Relaxed structures: CoSi2

Hydrostatic pressure was applied to CoSi2. The atoms and the lattice relaxed at each pressure.

CoSi2 (Fm-3m), relaxed in vdW-DF-cx (SIESTA):
{"group": "Fm-3m", "cell": {"a": 5.356}, "sites": [["Co", "4a", 0, 0, 0], ["Si", "8c", 0.25, 0.25, 0.25]]}

CoSi2 (Fm-3m), at 5 GPa, relaxed in PBEsol (our DFT code):
{"group": "Fm-3m", "cell": {"a": 5.269}, "sites": [["Co", "4a", 0, 0, 0], ["Si", "8c", 0.25, 0.25, 0.25]]}

CoSi2 (Fm-3m), at 5 GPa, relaxed in PBE (Quantum ESPRESSO):
{"group": "Fm-3m", "cell": {"a": 5.313}, "sites": [["Co", "4a", 0, 0, 0], ["Si", "8c", 0.25, 0.25, 0.25]]}

CoSi2 (Fm-3m), at 5 GPa, relaxed in vdW-DF-cx (SIESTA):
{"group": "Fm-3m", "cell": {"a": 5.312}, "sites": [["Co", "4a", 0, 0, 0], ["Si", "8c", 0.25, 0.25, 0.25]]}

CoSi2 (Fm-3m), at 10 GPa, relaxed in PBEsol (our DFT code):
{"group": "Fm-3m", "cell": {"a": 5.231}, "sites": [["Co", "4a", 0, 0, 0], ["Si", "8c", 0.25, 0.25, 0.25]]}

CoSi2 (Fm-3m), at 10 GPa, relaxed in PBE (Quantum ESPRESSO):
{"group": "Fm-3m", "cell": {"a": 5.271}, "sites": [["Co", "4a", 0, 0, 0], ["Si", "8c", 0.25, 0.25, 0.25]]}

CoSi2 (Fm-3m), at 10 GPa, relaxed in vdW-DF-cx (SIESTA):
{"group": "Fm-3m", "cell": {"a": 5.271}, "sites": [["Co", "4a", 0, 0, 0], ["Si", "8c", 0.25, 0.25, 0.25]]}

CoSi2 (Fm-3m), at 15 GPa, relaxed in PBEsol (our DFT code):
{"group": "Fm-3m", "cell": {"a": 5.196}, "sites": [["Co", "4a", 0, 0, 0], ["Si", "8c", 0.25, 0.25, 0.25]]}

CoSi2 (Fm-3m), at 15 GPa, relaxed in PBE (Quantum ESPRESSO):
{"group": "Fm-3m", "cell": {"a": 5.233}, "sites": [["Co", "4a", 0, 0, 0], ["Si", "8c", 0.25, 0.25, 0.25]]}

CoSi2 (Fm-3m), at 15 GPa, relaxed in vdW-DF-cx (SIESTA):
{"group": "Fm-3m", "cell": {"a": 5.233}, "sites": [["Co", "4a", 0, 0, 0], ["Si", "8c", 0.25, 0.25, 0.25]]}

CoSi2 (Fm-3m), at 20 GPa, relaxed in PBEsol (our DFT code):
{"group": "Fm-3m", "cell": {"a": 5.164}, "sites": [["Co", "4a", 0, 0, 0], ["Si", "8c", 0.25, 0.25, 0.25]]}

CoSi2 (Fm-3m), at 20 GPa, relaxed in PBE (Quantum ESPRESSO):
{"group": "Fm-3m", "cell": {"a": 5.198}, "sites": [["Co", "4a", 0, 0, 0], ["Si", "8c", 0.25, 0.25, 0.25]]}

CoSi2 (Fm-3m), at 20 GPa, relaxed in r2SCAN (our DFT code):
{"group": "Fm-3m", "cell": {"a": 5.168}, "sites": [["Co", "4a", 0, 0, 0], ["Si", "8c", 0.25, 0.25, 0.25]]}

CoSi2 (Fm-3m), at 20 GPa, relaxed in vdW-DF-cx (SIESTA):
{"group": "Fm-3m", "cell": {"a": 5.2}, "sites": [["Co", "4a", 0, 0, 0], ["Si", "8c", 0.25, 0.25, 0.25]]}
